Computed properties of Na2SrSbH (P4/mmm)

Na2SrSbH was derived from Na2CaSbH (P4/mmm) by replacing Ca by Sr.

VASP relaxed the cell in r2SCAN, with PBE PAW potentials (H, Na_pv, Sr_sv, Sb), a 520 eV cutoff, Gaussian smearing of 0.1 eV. That geometry also served for the hybrid HSE06 (VASP) and RPA@r2SCAN (VASP). A copy was also relaxed with PBEsol (Quantum ESPRESSO).

Computing times, on virtual CPUs of a shared Intel Xeon server
Method | k-points | One run
r2SCAN (VASP) | 8×8×8 | not given
r2SCAN (GPAW) | 8×8×8 | 2.1 min on 4 CPUs
PBEsol (Quantum ESPRESSO) | 8×8×8 | not given
SCAN (VASP) | 8×8×8 | not given
HSE06 (VASP) | 8×8×8 | not given
MN12-SX (VASP) | 5×5×4 | not given
RPA@r2SCAN (VASP) | n/a | not given
One run is the wall time to compute the 5-atom cell from scratch, at fixed geometry with those k-points, plus any analysis of its bands, orbitals and charges, which differs between methods. HSE06 (VASP) takes its exact exchange from every second k-point along each axis. The RPA's time for a cell covers about twenty starts of its program, on the primitive cell and several k-meshes, which count as one run.

Spin-orbit coupling is left out of the properties listed below, though the crystal holds Sb. The RPA's numerical error is about 5 meV per atom in a crystal with a clear gap and 15 in one without, or at times three times that, so it doesn't resolve smaller differences.

The crystal is tetragonal (P4/mmm). Its primitive cell in POSCAR format:
Na2SrSbH
1.0
4.7985 0 0
0 4.7985 0
0 0 5.1863
H Na Sr Sb
1 2 1 1
Direct
0 0 0.5
0 0.5 0.5
0.5 0 0.5
0 0 0
0.5 0.5 0

Na has 2 H at 2.40 and 4 Sb at 3.53 Å; Sr has 2 H at 2.59 and 4 Sb at 3.39 Å.

At 0 K, vdW-DF2 in the program VASP finds no imaginary vibration at the zone centre, though the machine-learned potential PET-MAD-S 1.6 finds it unstable, with imaginary vibration in a supercell of 40 atoms (down to 49i cm⁻¹).

Property | Method and value
Band gap (eV) | r2SCAN gives 0.66, HSE06 gives 0.85, PBEsol gives 0.20
Formation energy (eV/atom) | r2SCAN gives −0.713, PBEsol gives −0.583, RPA@r2SCAN gives −0.716
Volume per atom (Å³) | r2SCAN gives 23.88, PBEsol gives 23.25
Harmonic-mean electron mass (m_e) | r2SCAN gives 0.353
Harmonic-mean hole mass (m_e) | r2SCAN gives 0.29

In r2SCAN the gap is indirect; the valence edge is mainly Sb p; the conduction edge is mainly Sr d and Na s.